Relaxed structures from a DFT study of vanadium (V, which isn't a vacancy) on In's site in InP (F-43m)

They can include metastable forms and reference structures, such as a clean host or a free molecule. Learned potentials proposed many of the starting structures, and made any amorphous part.

A periodic cell (In26P27V, charge +2), relaxed in r2SCAN+rVV10:
54
Lattice="-8.8286 0 8.8286 0 8.8286 8.8286 -8.8286 8.8286 0" pbc="T T T"
In -5.88 5.889 0.035
In -2.954 2.961 0.052
In -2.949 0.044 2.95
In -5.885 2.959 2.948
In -0.045 2.958 2.949
In -8.797 5.888 2.949
In -5.883 8.809 2.944
In -2.956 5.891 2.957
P -4.411 4.404 4.416
P -7.36 7.363 4.423
P -10.288 10.286 4.429
In -5.878 0.044 5.877
In -8.784 2.958 5.879
In -2.943 2.956 5.883
In -11.763 5.899 5.895
In -5.875 5.888 5.869
In -0.034 5.889 5.879
In -8.822 8.825 5.907
In -2.95 8.806 5.883
In -5.899 11.772 5.899
P -7.362 4.432 7.363
P -10.296 7.357 7.359
P -4.427 7.362 7.362
P -13.226 10.285 7.367
P -7.357 10.296 7.359
P -10.286 13.229 7.369
In -5.879 2.958 8.778
In -8.828 5.911 8.829
In -2.95 5.886 8.79
In -11.747 8.826 8.833
In -5.908 8.827 8.825
In -8.826 11.751 8.83
V -8.822 17.615 8.834
P -16.345 10.166 10.132
P -10.196 16.305 10.186
P -10.293 4.432 10.297
P -13.23 7.364 10.296
P -7.358 7.357 10.299
P -10.297 10.297 10.299
P -4.43 10.287 10.295
P -13.247 13.239 10.306
P -7.366 13.23 10.292
In -8.833 8.827 11.749
In -5.893 5.899 11.762
In -11.76 11.771 11.756
P -10.295 7.365 13.235
P -13.243 10.328 13.244
P -7.366 10.286 13.231
P -16.177 13.24 13.24
P -10.311 13.238 13.247
P -13.241 16.179 13.243
P -13.238 13.24 16.178
P -16.291 16.306 16.295
P -10.129 10.151 16.366

A periodic cell (In26P27V, atomic moments summing to 1.8 μB), relaxed in r2SCAN+rVV10:
54
Lattice="-8.8286 0 8.8286 0 8.8286 8.8286 -8.8286 8.8286 0" pbc="T T T"
In -2.931 0.012 2.929
In -5.884 2.955 2.944
In -8.831 5.902 2.937
P -4.414 4.419 4.416
P -7.356 7.362 4.417
P -10.298 10.301 4.418
In -5.897 0.012 5.898
In -8.828 2.923 5.914
In -2.943 2.955 5.883
In -11.769 5.888 5.889
In -5.885 5.895 5.884
In -8.829 8.834 5.888
P -7.358 4.42 7.356
P -10.299 7.359 7.359
P -4.416 7.364 7.354
P -13.237 10.301 7.357
P -7.357 10.3 7.358
P -10.297 13.243 7.358
In -11.743 2.924 8.832
In -5.912 2.926 8.821
In -14.719 5.902 8.832
In -8.829 5.893 8.828
In -2.938 5.902 8.824
In -11.769 8.835 8.83
In -5.888 8.835 8.828
In -8.828 11.774 8.828
V -8.822 17.596 8.834
P -16.288 10.211 10.195
P -10.236 16.254 10.231
P -10.298 4.421 10.301
P -13.239 7.364 10.305
P -7.359 7.36 10.299
P -10.298 10.3 10.301
P -4.418 10.302 10.299
P -13.249 13.234 10.295
P -7.359 13.242 10.3
In -8.831 2.926 11.745
In -11.772 5.894 11.774
In -5.888 5.89 11.767
In -14.736 8.848 11.75
In -8.828 8.835 11.771
In -11.771 11.777 11.77
P -10.301 7.363 13.243
P -13.242 10.303 13.244
P -7.357 10.303 13.241
P -16.187 13.235 13.237
P -13.241 16.186 13.244
P -10.295 13.234 13.25
In -8.828 5.904 14.72
In -11.748 8.848 14.738
In -14.715 11.777 14.715
P -13.235 13.234 16.192
P -10.192 10.203 16.297
P -16.249 16.254 16.253

A periodic cell (In26P27V, charge -2, atomic moments summing to 2.9 μB), relaxed in r2SCAN+rVV10:
54
Lattice="-8.8286 0 8.8286 0 8.8286 8.8286 -8.8286 8.8286 0" pbc="T T T"
P -4.414 4.409 4.414
P -7.359 7.346 4.398
P -10.291 10.305 4.399
In -5.889 5.897 5.889
In -8.823 8.829 5.869
In -11.772 11.763 5.887
P -7.356 4.405 7.356
P -4.394 7.347 7.359
P -10.302 7.357 7.355
P -13.261 10.303 7.364
P -7.349 10.297 7.353
P -10.302 13.239 7.354
V -8.819 0.035 8.835
In -8.829 5.881 8.829
In -11.791 8.829 8.833
In -5.865 8.829 8.824
In -8.829 11.778 8.829
In -14.754 11.753 8.88
In -11.723 14.744 8.869
P -16.262 10.22 10.227
P -10.179 16.269 10.184
P -10.3 4.405 10.303
P -13.263 7.347 10.298
P -7.354 7.359 10.303
P -10.307 10.297 10.307
P -4.393 10.303 10.295
P -13.243 13.246 10.299
P -7.355 13.241 10.303
In -14.751 8.872 11.739
In -17.603 11.755 11.735
In -8.872 14.742 11.729
In -11.71 17.624 11.716
In -11.77 5.897 11.765
In -8.835 8.828 11.79
In -11.79 11.78 11.79
In -5.888 11.763 11.768
In -14.702 14.712 11.781
P -13.241 10.287 13.245
P -16.181 13.246 13.243
P -10.301 13.242 13.247
P -13.243 16.218 13.243
P -10.298 7.344 13.26
P -7.364 10.304 13.26
In -11.733 8.874 14.748
In -14.695 11.78 14.698
In -11.785 14.709 14.702
In -8.883 11.75 14.755
In -17.617 14.741 14.757
In -14.774 17.624 14.771
P -13.238 13.242 16.189
P -10.214 10.209 16.268
P -16.306 16.266 16.3
In -11.726 11.749 17.604
In -14.761 14.742 17.614

A periodic cell (In26P27V, charge -1, atomic moments summing to 2.4 μB), relaxed in r2SCAN+rVV10:
54
Lattice="-8.8286 0 8.8286 0 8.8286 8.8286 -8.8286 8.8286 0" pbc="T T T"
P -4.413 4.411 4.415
P -7.351 7.35 4.416
P -10.3 10.294 4.416
In -2.94 2.948 5.889
In -5.892 5.88 5.894
In -8.824 8.828 5.883
P -7.36 4.391 7.361
P -10.299 7.352 7.359
P -4.412 7.35 7.354
P -13.242 10.294 7.356
P -7.356 10.303 7.358
P -10.299 13.253 7.356
V -8.836 0.075 8.824
In -8.829 5.875 8.828
In -11.776 8.829 8.833
In -5.882 8.83 8.824
In -8.828 11.789 8.829
In -14.737 11.736 8.854
In -11.735 14.76 8.854
P -10.184 16.285 10.197
P -10.295 4.391 10.298
P -13.242 7.35 10.307
P -7.357 7.352 10.299
P -16.232 10.195 10.255
P -10.3 10.303 10.3
P -4.412 10.293 10.302
P -13.242 13.244 10.291
P -7.353 13.251 10.305
In -8.853 14.754 11.743
In -11.73 17.634 11.733
In -11.763 5.88 11.764
In -14.717 8.845 11.77
In -8.833 8.831 11.774
In -17.63 11.737 11.752
In -11.777 11.781 11.777
In -5.887 11.774 11.768
In -14.709 14.712 11.775
P -10.301 7.35 13.244
P -13.241 10.303 13.244
P -7.355 10.293 13.244
P -16.192 13.244 13.245
P -10.296 13.244 13.242
P -13.242 16.198 13.244
In -11.769 8.844 14.715
In -8.855 11.743 14.727
In -14.708 11.781 14.71
In -11.777 14.71 14.71
In -17.629 14.761 14.749
In -14.754 17.634 14.754
P -10.26 10.213 16.222
P -13.242 13.244 16.194
P -16.289 16.287 16.303
In -11.754 11.741 17.631
In -14.744 14.755 17.635

A periodic cell (In26P27V, charge +1, atomic moments summing to 1 μB), relaxed in r2SCAN+rVV10:
54
Lattice="-8.8286 0 8.8286 0 8.8286 8.8286 -8.8286 8.8286 0" pbc="T T T"
In -2.921 2.938 0.03
In -5.88 5.889 0.022
In -2.94 0.03 2.94
In -0.023 2.942 2.934
In -5.89 2.96 2.95
In -8.815 5.905 2.933
In -5.898 8.826 2.935
In -2.949 5.892 2.95
P -4.412 4.413 4.416
P -7.362 7.362 4.421
P -10.29 10.294 4.424
In -5.889 0.029 5.888
In -8.806 2.942 5.894
In -2.937 2.959 5.88
In -11.769 5.894 5.892
In -5.882 5.891 5.876
In -0.017 5.903 5.893
In -8.825 8.831 5.901
In -2.927 8.824 5.896
In -5.885 11.773 5.894
P -7.364 4.428 7.358
P -10.301 7.359 7.358
P -4.423 7.363 7.356
P -13.232 10.298 7.359
P -7.353 10.3 7.359
P -10.29 13.237 7.364
In -5.907 2.937 8.799
In -8.828 5.907 8.829
In -2.949 5.891 8.805
In -11.762 8.833 8.829
In -5.894 8.833 8.828
In -8.828 11.761 8.829
V -8.822 17.606 8.832
P -16.302 10.173 10.164
P -10.24 16.288 10.195
P -10.291 4.429 10.302
P -13.234 7.364 10.301
P -7.354 7.358 10.3
P -10.301 10.3 10.3
P -4.424 10.299 10.3
P -13.254 13.233 10.295
P -7.364 13.237 10.296
In -5.888 5.893 11.765
In -8.832 8.831 11.757
In -11.773 11.773 11.762
P -10.295 7.362 13.236
P -13.24 10.308 13.245
P -7.365 10.294 13.235
P -16.18 13.239 13.244
P -10.306 13.239 13.243
P -13.242 16.186 13.244
P -13.229 13.232 16.191
P -10.178 10.165 16.332
P -16.249 16.284 16.288

A periodic cell (In63P64V, charge -1, atomic moments summing to 2.4 μB), relaxed in r2SCAN+rVV10:
128
Lattice="-11.7714 0 11.7714 0 11.7714 11.7714 -11.7714 11.7714 0" pbc="T T T"
In -2.933 5.868 2.933
P -4.414 4.409 4.415
P -7.357 7.355 4.414
P -10.295 10.298 4.408
P -13.24 13.236 4.403
In -5.886 0 5.886
In -5.886 5.886 5.885
In -8.835 8.831 5.881
In -11.766 11.771 5.872
In -5.886 11.772 5.886
In -14.704 14.708 5.876
P -7.356 4.409 7.357
P -10.295 7.349 7.361
P -4.413 7.355 7.358
P -13.24 10.301 7.355
P -7.355 10.291 7.357
P -16.185 13.248 7.358
P -10.3 13.244 7.355
P -13.248 16.188 7.358
In -8.838 5.868 8.838
In -11.773 8.824 8.826
In -5.879 8.832 8.836
In -14.716 11.772 8.828
In -8.824 11.774 8.823
In -17.668 14.708 8.839
In -11.769 14.722 8.827
In -14.702 17.676 8.84
P -10.302 4.385 10.303
P -13.24 7.347 10.303
P -7.36 7.35 10.295
P -16.189 10.301 10.303
P -10.298 10.298 10.297
P -4.405 10.298 10.298
P -19.141 13.236 10.303
P -13.243 13.245 10.3
P -7.354 13.244 10.3
P -16.184 16.188 10.295
P -10.302 16.195 10.303
P -13.239 19.153 10.303
V -11.789 0.097 11.755
In -17.659 5.888 11.768
In -11.772 5.861 11.771
In -5.884 5.889 11.774
In -14.717 8.824 11.77
In -8.827 8.825 11.772
In -17.672 11.771 11.777
In -11.771 11.772 11.771
In -5.872 11.773 11.766
In -20.632 14.668 11.803
In -14.716 14.722 11.774
In -8.827 14.722 11.768
In -11.77 17.684 11.773
In -14.668 20.657 11.8
P -13.126 22.171 13.141
P -13.239 4.385 13.242
P -16.182 7.35 13.248
P -10.303 7.347 13.239
P -19.135 10.298 13.249
P -13.245 10.298 13.245
P -7.354 10.301 13.239
P -22.106 13.138 13.211
P -16.189 13.244 13.243
P -10.299 13.246 13.243
P -4.401 13.235 13.243
P -19.137 16.176 13.234
P -13.24 16.195 13.24
P -7.356 16.187 13.249
P -16.173 19.143 13.229
P -10.3 19.151 13.243
In -17.662 8.832 14.708
In -11.771 8.825 14.715
In -20.598 11.789 14.718
In -14.72 11.775 14.718
In -8.827 11.772 14.715
In -23.511 14.669 14.685
In -17.662 14.719 14.718
In -11.774 14.723 14.716
In -5.875 14.707 14.704
In -20.599 17.651 14.716
In -14.712 17.673 14.713
In -8.839 17.673 14.704
In -17.648 20.602 14.712
In -11.796 20.649 14.679
In -14.663 23.512 14.666
P -13.247 7.35 16.183
P -16.186 10.291 16.188
P -10.303 10.301 16.188
P -19.117 13.245 16.197
P -13.243 13.244 16.188
P -7.356 13.247 16.186
P -22.079 16.176 16.179
P -16.182 16.193 16.181
P -10.294 16.188 16.186
P -19.129 19.133 16.185
P -13.231 19.14 16.177
P -16.172 22.083 16.173
In -14.712 20.601 17.649
In -11.768 5.889 17.659
In -14.707 8.832 17.663
In -11.777 11.773 17.669
In -20.595 14.719 17.654
In -14.719 14.72 17.66
In -8.838 14.708 17.666
In -17.657 17.66 17.657
In -11.775 17.66 17.655
In -20.602 20.602 17.666
P -13.243 10.298 19.136
P -16.196 13.246 19.118
P -10.3 13.235 19.14
P -19.133 16.194 19.133
P -13.238 16.18 19.133
P -22.084 19.143 19.142
P -16.187 19.133 19.129
P -19.141 22.084 19.142
In -14.72 11.787 20.593
In -17.654 14.72 20.595
In -11.799 14.681 20.618
In -20.601 17.673 20.603
In -14.717 17.652 20.597
In -17.666 20.601 20.602
In -23.513 20.657 20.645
In -20.649 23.513 20.65
P -13.229 13.172 22.083
P -16.181 16.18 22.077
P -19.138 19.141 22.084
P -22.174 22.172 22.188
In -14.694 14.68 23.515
In -20.637 20.65 23.519

A periodic cell (In63P64V, charge +2), relaxed in r2SCAN+rVV10:
128
Lattice="-11.7714 0 11.7714 0 11.7714 11.7714 -11.7714 11.7714 0" pbc="T T T"
In -2.943 2.943 0.039
In -5.886 5.886 0.003
In -8.836 8.836 0.029
In -2.938 0.03 2.937
In -0.037 2.942 2.941
In -8.823 5.88 2.95
In -11.744 8.835 2.936
In -8.831 11.738 2.94
In -5.895 2.951 2.951
In -2.953 5.895 2.953
In -5.88 8.823 2.952
P -4.414 4.413 4.414
P -7.358 7.356 4.414
P -10.309 10.307 4.423
P -13.237 13.235 4.423
In -5.886 0.003 5.885
In -8.822 2.951 5.878
In -2.95 2.951 5.893
In -11.77 5.886 5.886
In -5.886 5.885 5.886
In -0.003 5.886 5.885
In -14.711 8.833 5.891
In -8.821 8.823 5.891
In -2.952 8.823 5.88
In -11.772 11.773 5.911
In -5.886 11.771 5.886
In -8.833 14.713 5.893
P -7.358 4.412 7.358
P -10.307 7.36 7.357
P -4.414 7.356 7.358
P -13.245 10.299 7.362
P -7.36 10.309 7.358
P -16.185 13.236 7.358
P -10.299 13.246 7.363
P -13.236 16.185 7.358
In -8.834 0.03 8.834
In -11.734 2.943 8.829
In -5.877 2.951 8.821
In -14.712 5.894 8.833
In -8.82 5.895 8.818
In -2.949 5.879 8.822
In -17.652 8.833 8.832
In -11.771 8.836 8.833
In -5.893 8.822 8.819
In -0.029 8.835 8.835
In -2.943 11.736 8.83
In -14.709 11.774 8.833
In -8.835 11.772 8.834
In -11.774 14.71 8.835
In -5.894 14.713 8.833
In -8.833 17.653 8.833
P -10.307 4.428 10.307
P -13.246 7.366 10.298
P -7.358 7.36 10.306
P -16.18 10.3 10.298
P -10.302 10.302 10.302
P -4.426 10.307 10.309
P -19.119 13.235 10.305
P -13.241 13.241 10.302
P -7.364 13.246 10.299
P -16.185 16.185 10.307
P -10.299 16.181 10.299
P -13.236 19.121 10.307
In -8.831 2.941 11.735
In -2.937 8.836 11.742
V -11.773 0.01 11.77
In -11.772 5.916 11.771
In -5.887 5.886 11.768
In -14.711 8.835 11.773
In -8.834 8.835 11.77
In -17.632 11.773 11.771
In -11.772 11.772 11.772
In -5.913 11.773 11.772
In -14.709 14.71 11.769
In -8.835 14.711 11.773
In -11.772 17.634 11.771
P -22.214 13.104 13.101
P -13.105 22.212 13.104
P -13.236 4.428 13.236
P -16.186 7.36 13.237
P -10.299 7.366 13.245
P -19.119 10.307 13.235
P -13.242 10.302 13.242
P -7.364 10.3 13.245
P -16.18 13.246 13.244
P -10.302 13.242 13.241
P -4.425 13.235 13.238
P -19.149 16.167 13.246
P -13.245 16.181 13.244
P -7.359 16.185 13.236
P -16.169 19.147 13.245
P -10.307 19.121 13.236
In -8.833 5.894 14.71
In -11.774 8.835 14.711
In -5.891 8.833 14.71
In -14.709 11.772 14.709
In -8.834 11.775 14.71
In -17.65 14.713 14.71
In -11.77 14.71 14.708
In -14.711 17.652 14.71
P -13.238 7.36 16.186
P -16.185 10.309 16.185
P -10.298 10.299 16.18
P -19.148 13.249 16.167
P -13.245 13.246 16.18
P -7.359 13.236 16.186
P -22.068 16.167 16.166
P -16.188 16.189 16.186
P -10.308 16.185 16.185
P -19.129 19.13 16.185
P -13.246 19.147 16.169
P -16.168 22.069 16.167
In -11.772 11.773 17.631
In -14.712 14.713 17.649
In -8.832 8.833 17.651
In -17.658 17.661 17.657
P -13.235 10.307 19.119
P -16.168 13.25 19.148
P -10.306 13.234 19.119
P -19.128 16.189 19.128
P -13.248 16.167 19.149
P -22.07 19.147 19.146
P -16.187 19.13 19.128
P -19.147 22.069 19.146
P -16.166 16.167 22.068
P -19.146 19.147 22.07
P -13.101 13.103 22.215
P -22.211 22.213 22.21

A periodic cell (In63P64V, atomic moments summing to 1.8 μB), relaxed in r2SCAN+rVV10:
128
Lattice="-11.7714 0 11.7714 0 11.7714 11.7714 -11.7714 11.7714 0" pbc="T T T"
V -0.001 -0.001 -0.001
In -2.92 2.918 0
In -5.886 5.884 0.003
In -8.849 8.848 -0.001
In -5.883 2.941 2.943
In -8.829 5.887 2.943
In -2.941 5.884 2.942
In -5.887 8.829 2.942
In -8.851 11.773 2.921
In -11.769 14.69 2.92
P -4.414 4.414 4.414
P -7.357 7.358 4.415
P -10.302 10.3 4.414
P -13.243 13.239 4.412
In -8.828 2.941 5.889
In -2.943 2.941 5.883
In -11.77 5.884 5.885
In -5.886 5.886 5.886
In -0.001 5.885 5.887
In -8.83 8.829 5.884
In -2.941 8.829 5.888
In -11.772 11.771 5.885
In -5.885 11.769 5.886
In -8.83 14.713 5.881
P -7.358 4.415 7.358
P -10.302 7.357 7.358
P -4.415 7.358 7.357
P -13.245 10.298 7.356
P -7.358 10.3 7.358
P -16.186 13.24 7.356
P -10.3 13.243 7.356
P -13.244 16.183 7.357
In -5.888 2.941 8.828
In -8.83 5.884 8.83
In -2.942 5.888 8.828
In -11.773 8.829 8.829
In -5.884 8.829 8.83
In -14.715 11.771 8.828
In -8.83 11.773 8.829
In -11.771 14.714 8.828
In -5.881 14.713 8.831
In -11.768 20.62 8.849
In -2.92 11.773 8.851
P -10.301 4.411 10.301
P -13.244 7.355 10.3
P -7.358 7.357 10.301
P -16.186 10.298 10.299
P -10.3 10.3 10.3
P -4.414 10.301 10.302
P -19.129 13.239 10.3
P -13.243 13.242 10.3
P -7.356 13.243 10.3
P -16.185 16.183 10.298
P -10.299 16.185 10.298
P -13.241 19.128 10.301
In -11.771 5.885 11.771
In -5.885 5.885 11.769
In -14.714 8.829 11.771
In -8.829 8.829 11.772
In -2.922 8.848 11.772
In -17.657 11.771 11.771
In -11.771 11.772 11.771
In -5.886 11.771 11.772
In -20.623 14.689 11.772
In -14.714 14.714 11.771
In -8.829 14.714 11.771
In -11.772 17.656 11.772
P -13.241 4.412 13.242
P -16.184 7.357 13.243
P -10.299 7.355 13.244
P -19.128 10.3 13.242
P -13.242 10.3 13.243
P -7.357 10.298 13.244
P -22.152 13.159 13.161
P -16.186 13.243 13.244
P -10.3 13.242 13.243
P -4.413 13.239 13.243
P -19.138 16.174 13.235
P -13.244 16.185 13.245
P -7.357 16.183 13.245
P -16.176 19.137 13.239
P -10.301 19.127 13.242
P -13.161 22.149 13.16
In -11.77 8.829 14.714
In -14.713 11.773 14.714
In -8.829 11.771 14.714
In -17.662 14.713 14.713
In -11.772 14.714 14.715
In -20.601 17.65 14.712
In -14.716 17.658 14.715
In -17.656 20.598 14.714
In -11.774 20.619 14.693
In -14.692 23.537 14.692
P -13.241 7.357 16.185
P -16.184 10.3 16.185
P -10.298 10.298 16.187
P -19.138 13.235 16.176
P -13.243 13.243 16.187
P -7.357 13.24 16.186
P -22.078 16.175 16.176
P -16.186 16.181 16.187
P -10.298 16.183 16.186
P -19.13 19.124 16.184
P -13.239 19.137 16.175
P -16.175 22.072 16.175
In -11.77 11.771 17.658
In -14.713 14.713 17.662
In -17.657 17.655 17.657
In -20.599 20.598 17.659
In -14.715 20.598 17.655
In -17.657 23.54 17.657
P -13.241 10.3 19.13
P -16.175 13.235 19.14
P -10.299 13.239 19.131
P -19.127 16.181 19.128
P -13.235 16.174 19.139
P -22.074 19.137 19.139
P -16.184 19.123 19.13
P -19.138 22.072 19.139
In -11.773 14.69 20.623
In -20.598 17.658 20.599
In -14.713 17.65 20.602
In -17.659 20.597 20.6
In -20.621 23.537 20.623
P -16.176 16.174 22.08
P -19.138 19.136 22.076
P -13.162 13.161 22.153
P -22.153 22.149 22.154

A periodic cell (In63P64V, charge -1, atomic moments summing to 2.4 μB), relaxed in r2SCAN+rVV10:
128
Lattice="-11.7714 0 11.7714 0 11.7714 11.7714 -11.7714 11.7714 0" pbc="T T T"
In -8.832 5.892 2.939
In -2.933 5.869 2.934
P -4.411 4.409 4.413
P -7.355 7.355 4.417
P -10.29 10.299 4.415
P -13.24 13.241 4.407
In -5.885 5.88 5.885
In -8.833 8.825 5.888
In -11.767 11.771 5.877
In -14.708 14.708 5.882
P -7.358 4.41 7.359
P -10.3 7.347 7.362
P -4.415 7.355 7.356
P -13.241 10.3 7.356
P -7.355 10.297 7.359
P -16.186 13.24 7.357
P -10.299 13.246 7.356
P -13.242 16.188 7.357
In -8.837 5.868 8.839
In -11.773 8.825 8.828
In -5.885 8.825 8.835
In -14.714 11.769 8.829
In -8.827 11.773 8.826
In -17.661 14.709 8.835
In -11.769 14.719 8.829
In -14.707 17.667 8.835
P -10.3 4.389 10.308
P -7.36 7.348 10.303
P -13.241 7.351 10.302
P -16.187 10.3 10.302
P -10.3 10.299 10.299
P -4.413 10.296 10.299
P -19.135 13.242 10.303
P -13.242 13.244 10.3
P -7.356 13.245 10.298
P -16.186 16.188 10.301
P -10.301 16.195 10.301
P -13.243 19.145 10.3
In -11.771 5.867 11.771
In -14.715 8.825 11.769
In -8.83 8.825 11.772
In -17.667 11.771 11.776
In -11.771 11.772 11.772
In -5.879 11.773 11.769
In -20.635 14.663 11.811
In -14.714 14.719 11.774
In -8.828 14.72 11.768
In -17.65 17.662 11.781
In -11.769 17.679 11.773
In -14.661 20.661 11.799
P -13.234 4.389 13.243
P -16.18 7.348 13.242
P -10.302 7.35 13.241
P -13.244 10.299 13.242
P -7.357 10.299 13.24
P -22.124 13.12 13.19
P -16.188 13.246 13.243
P -10.299 13.245 13.243
P -4.411 13.238 13.247
P -19.136 16.178 13.236
P -13.242 16.195 13.241
P -7.356 16.186 13.243
P -10.295 19.14 13.248
P -16.166 19.153 13.231
P -13.121 22.164 13.16
P -19.127 10.299 13.253
In -17.655 8.825 14.71
In -11.771 8.825 14.713
In -20.604 11.791 14.71
In -14.717 11.773 14.715
In -8.828 11.769 14.714
In -23.503 14.664 14.679
In -17.66 14.72 14.717
In -11.774 14.72 14.714
In -5.883 14.71 14.711
In -20.599 17.651 14.715
In -14.712 17.672 14.713
In -17.649 20.603 14.713
In -11.787 20.64 14.686
In -14.667 23.514 14.671
P -13.24 7.348 16.182
P -16.184 10.297 16.187
P -10.302 10.299 16.185
P -19.12 13.248 16.195
P -13.244 13.245 16.186
P -7.356 13.239 16.186
P -22.078 16.178 16.179
P -16.185 16.197 16.181
P -10.3 16.187 16.186
P -19.13 19.134 16.183
P -13.236 19.14 16.179
P -16.172 22.08 16.173
In -14.708 8.825 17.657
In -17.656 11.774 17.658
In -11.774 11.773 17.663
In -20.597 14.721 17.656
In -14.718 14.721 17.656
In -8.832 14.709 17.659
In -23.533 17.663 17.665
In -17.658 17.665 17.657
In -11.778 17.66 17.652
In -20.6 20.603 17.665
In -14.714 20.6 17.651
In -17.657 23.536 17.658
P -13.244 10.297 19.13
P -16.191 13.248 19.122
P -10.296 13.238 19.132
P -19.132 16.197 19.13
P -13.242 16.186 19.128
P -16.186 19.134 19.129
P -22.082 19.154 19.149
P -19.142 22.08 19.143
In -14.719 11.779 20.596
In -17.657 14.721 20.596
In -11.791 14.693 20.608
In -20.6 17.673 20.602
In -14.717 17.655 20.597
In -17.664 20.601 20.601
In -20.643 23.515 20.648
In -23.516 20.66 20.654
P -13.253 13.218 22.069
P -16.188 16.188 22.071
P -19.134 19.139 22.078
P -22.151 22.162 22.194
V -11.823 11.864 23.49
In -14.711 14.697 23.526
In -17.662 17.661 23.537
In -20.626 20.638 23.528

A periodic cell (In63P64V, charge +1, atomic moments summing to 1 μB), relaxed in r2SCAN+rVV10:
128
Lattice="-11.7714 0 11.7714 0 11.7714 11.7714 -11.7714 11.7714 0" pbc="T T T"
In -2.922 2.927 0.017
In -5.883 5.885 0.008
In -8.841 8.841 0.012
In -2.929 0.014 2.927
In -0.015 2.925 2.925
In -8.829 5.887 2.948
In -2.944 5.891 2.949
In -5.885 8.828 2.948
In -11.762 8.852 2.918
In -8.847 11.76 2.928
In -5.889 2.949 2.95
P -4.412 4.414 4.415
P -7.358 7.357 4.415
P -10.308 10.303 4.415
P -13.234 13.234 4.415
In -5.887 0.005 5.885
In -8.832 2.946 5.887
In -2.941 2.946 5.884
In -11.769 5.888 5.883
In -5.887 5.886 5.886
In -0.004 5.888 5.888
In -14.714 8.832 5.886
In -8.829 8.828 5.885
In -2.945 8.828 5.886
In -11.77 11.77 5.9
In -5.886 11.765 5.886
In -8.828 14.711 5.887
P -7.361 4.414 7.356
P -10.306 7.361 7.357
P -4.415 7.357 7.356
P -13.246 10.299 7.36
P -7.363 10.301 7.359
P -16.183 13.24 7.356
P -10.297 13.244 7.361
P -13.24 16.181 7.359
In -8.844 0.014 8.844
In -11.759 2.924 8.847
In -5.884 2.948 8.82
In -14.715 5.885 8.833
In -8.83 5.89 8.822
In -2.944 5.887 8.822
In -17.654 8.829 8.831
In -11.773 8.834 8.832
In -5.889 8.827 8.823
In -14.713 11.774 8.833
In -8.831 11.773 8.833
In -2.925 11.759 8.843
In -11.771 14.712 8.833
In -5.885 14.714 8.833
In -8.827 17.656 8.834
In -0.012 8.851 8.851
P -10.309 4.418 10.302
P -13.247 7.36 10.299
P -7.362 7.359 10.3
P -16.186 10.299 10.3
P -10.302 10.301 10.301
P -4.418 10.303 10.302
P -19.126 13.239 10.303
P -13.242 13.242 10.301
P -7.358 13.245 10.299
P -16.184 16.183 10.298
P -10.298 16.183 10.3
P -13.238 19.125 10.304
In -8.85 2.927 11.755
In -11.773 5.902 11.771
In -5.889 5.885 11.763
In -14.713 8.834 11.772
In -8.832 8.834 11.77
In -2.932 8.841 11.758
In -17.649 11.772 11.773
In -11.772 11.773 11.771
In -5.895 11.773 11.77
In -14.713 14.712 11.769
In -8.831 14.712 11.773
In -11.772 17.646 11.771
V -11.77 23.537 11.772
P -22.171 13.126 13.116
P -13.161 22.184 13.121
P -13.236 4.419 13.241
P -16.182 7.36 13.243
P -10.298 7.359 13.244
P -19.126 10.303 13.241
P -13.242 10.301 13.242
P -7.358 10.299 13.243
P -16.186 13.245 13.243
P -10.302 13.242 13.242
P -4.418 13.239 13.24
P -19.145 16.169 13.235
P -13.246 16.183 13.243
P -7.36 16.183 13.245
P -16.178 19.139 13.237
P -10.306 19.125 13.239
In -8.83 5.885 14.709
In -11.772 8.833 14.71
In -5.89 8.829 14.711
In -14.713 11.773 14.709
In -8.832 11.773 14.71
In -17.659 14.714 14.71
In -11.773 14.712 14.709
In -14.717 17.656 14.708
P -13.239 7.361 16.186
P -16.181 10.301 16.183
P -10.298 10.299 16.182
P -19.142 13.24 16.171
P -13.247 13.245 16.182
P -7.362 13.24 16.187
P -22.073 16.167 16.169
P -16.189 16.185 16.185
P -10.304 16.181 16.183
P -19.132 19.125 16.186
P -13.245 19.145 16.165
P -16.175 22.072 16.17
In -11.775 11.771 17.641
In -8.83 8.832 17.656
In -14.717 14.712 17.655
In -17.658 17.658 17.657
P -13.236 10.304 19.127
P -16.172 13.24 19.144
P -10.311 13.234 19.128
P -19.127 16.185 19.129
P -13.242 16.166 19.145
P -22.071 19.145 19.149
P -16.184 19.126 19.128
P -19.141 22.072 19.144
P -16.17 16.169 22.08
P -19.137 19.139 22.076
P -13.144 13.122 22.202
P -22.156 22.183 22.192

A periodic cell (In26P27V, charge +2), relaxed in HSE06:
54
Lattice="-8.8286 0 8.8286 0 8.8286 8.8286 -8.8286 8.8286 0" pbc="T T T"
In -5.884 5.892 0.041
In -2.948 2.955 0.055
In -2.949 0.055 2.95
In -5.883 2.956 2.947
In -0.049 2.952 2.945
In -8.793 5.892 2.943
In -5.89 8.805 2.938
In -2.952 5.89 2.952
P -4.413 4.411 4.417
P -7.36 7.364 4.422
P -10.286 10.287 4.431
In -5.878 0.055 5.878
In -8.78 2.952 5.883
In -2.943 2.954 5.881
In -11.766 5.893 5.891
In -5.878 5.89 5.876
In -0.039 5.892 5.884
In -8.821 8.826 5.908
In -2.941 8.802 5.888
In -5.893 11.773 5.892
P -7.365 4.429 7.365
P -10.301 7.354 7.355
P -4.424 7.366 7.361
P -13.224 10.288 7.368
P -7.353 10.303 7.355
P -10.289 13.229 7.366
In -5.882 2.952 8.774
In -8.828 5.913 8.828
In -2.945 5.89 8.785
In -11.748 8.827 8.834
In -5.909 8.828 8.824
In -8.827 11.752 8.83
V -8.823 17.609 8.834
P -16.354 10.159 10.124
P -10.197 16.314 10.186
P -10.29 4.431 10.294
P -13.232 7.365 10.298
P -7.354 7.355 10.304
P -10.302 10.302 10.303
P -4.43 10.288 10.291
P -13.243 13.239 10.297
P -7.364 13.23 10.293
In -8.834 8.828 11.749
In -5.89 5.892 11.765
In -11.765 11.772 11.764
P -10.296 7.365 13.235
P -13.242 10.308 13.243
P -7.367 10.289 13.229
P -16.187 13.24 13.242
P -10.299 13.239 13.245
P -13.242 16.185 13.243
P -13.241 13.239 16.188
P -16.293 16.314 16.296
P -10.121 10.143 16.375
